Relaxed structures: CoNiGe2

Biaxial strain was applied to CoNiGe2 in the (100) plane. Positive strain is tensile. Indices refer to the conventional cell of the ordered crystal (Pmc21). The atoms and the rest of the lattice relaxed, so that the only stress is the imposed one.

CoNiGe2 (Pmc21), -1.5% biaxial strain in the (100) plane, relaxed in PBE (VASP):
{"group": "Pmc2_1", "cell": {"a": 3.491, "b": 5.86, "c": 5.233}, "sites": [["Co", "2b", 0.5, 0.4495, 0.4924], ["Ge", "2a", 0, 0.3439, 0.1931], ["Ge", "2b", 0.5, 0.169, 0.8092], ["Ni", "2a", 0, 0.0572, 0.5053]]}

CoNiGe2 (Pmc21), -0.75% biaxial strain in the (100) plane, relaxed in PBE (VASP):
{"group": "Pmc2_1", "cell": {"a": 3.456, "b": 5.905, "c": 5.273}, "sites": [["Co", "2b", 0.5, 0.4493, 0.4932], ["Ge", "2a", 0, 0.3417, 0.1936], ["Ge", "2b", 0.5, 0.1715, 0.8088], ["Ni", "2a", 0, 0.0571, 0.5044]]}

CoNiGe2 (Pmc21), +0.75% biaxial strain in the (100) plane, relaxed in PBE (VASP):
{"group": "Pmc2_1", "cell": {"a": 3.376, "b": 5.994, "c": 5.352}, "sites": [["Co", "2b", 0.5, 0.4481, 0.4949], ["Ge", "2a", 0, 0.3375, 0.1944], ["Ge", "2b", 0.5, 0.1761, 0.8082], ["Ni", "2a", 0, 0.0569, 0.5024]]}

CoNiGe2 (Pmc21), +1.5% biaxial strain in the (100) plane, relaxed in PBE (VASP):
{"group": "Pmc2_1", "cell": {"a": 3.333, "b": 6.039, "c": 5.392}, "sites": [["Co", "2b", 0.5, 0.4474, 0.4957], ["Ge", "2a", 0, 0.3353, 0.1948], ["Ge", "2b", 0.5, 0.1784, 0.808], ["Ni", "2a", 0, 0.0567, 0.5016]]}

CoNiGe2 (Pmc21), +1.5% biaxial strain in the (100) plane, other dimensions held, relaxed in PBE (VASP):
{"group": "Pmc2_1", "cell": {"a": 3.417, "b": 6.039, "c": 5.392}, "sites": [["Co", "2b", 0.5, 0.4499, 0.4958], ["Ge", "2a", 0, 0.3385, 0.1959], ["Ge", "2b", 0.5, 0.1758, 0.8068], ["Ni", "2a", 0, 0.0562, 0.5015]]}
